Monoclinic InAgCu6Ni4Sn4 from first principles

This crystal was modelled from AgCu3Ni2Sn2 (R-3m; itself made from Cu3Sn by substitution) by replacing 50% of the Ag by In in an ordered pattern.

How was it computed?
The geometry is from r2SCAN (VASP, 500 eV cutoff) under symmetry constraints. Values from PBEsol (VASP) and the machine-learned potential PET-OMat-S follow a separate relaxation.

Computing times, on virtual CPUs of a shared Intel Xeon server
Method | k-points | One run
r2SCAN (VASP) | 7×4×7 | not given
r2SCAN (GPAW) | 7×4×7 | 21 min on 8 CPUs
PBEsol (VASP) | 7×4×7 | not given
OFR2 (VASP) | 7×4×7 | not given
PET-OMat-S | n/a | under 1 s on 1 CPU
One run is the wall time to compute the 16-atom cell from scratch, at fixed geometry with those k-points, plus any analysis of its bands, orbitals and charges, which differs between methods.

The properties listed below are for a state with no moment on Ni. The density of states is a broadened average over interpolated bands, and can be 20% or more from the value at the Fermi level itself. The k-mesh alone changes the proportions of a cell here by 33.4%, so axial ratios and single lattice constants are uncertain by about that much.

Where are the atoms?
The crystal is monoclinic (C2/m). Its primitive cell in POSCAR format:
InAgCu6Ni4Sn4
1.0
-4.3149 0 0
0 -7.3657 -0.3488
2.1574 1.5555 7.4944
Ni Cu In Ag Sn
4 6 1 1 4
Direct
0.1848 0.0341 0.3695
0.6535 0.5458 0.307
0.8465 0.9542 0.693
0.3152 0.4659 0.6305
0.0139 0.9869 0.0277
0.4861 0.5131 0.9723
0.9597 0.3041 0.9194
0.432 0.852 0.8641
0.068 0.648 0.1359
0.5403 0.1959 0.0806
0.25 0.75 0.5
0.75 0.25 0.5
0.3628 0.1561 0.7256
0.8877 0.6256 0.7754
0.6123 0.8744 0.2246
0.1372 0.3439 0.2744

What does the calculation predict?
Property | r2SCAN | PBEsol | PET-OMat-S
Formation energy (eV/atom) | 0.015 | −0.048 | −0.016
Volume per atom (Å³) | 14.74 | 14.45 | 15.28
Bulk modulus (GPa) | n/a | n/a | 97
Density of states within 0.4 eV of E_F (states/eV per atom) | 0.34 | 0.35 | n/a

It has no band gap in r2SCAN.

What is known of its stability?
At 0 K, PET-OMat-S finds no imaginary vibration in a supercell of 32 atoms.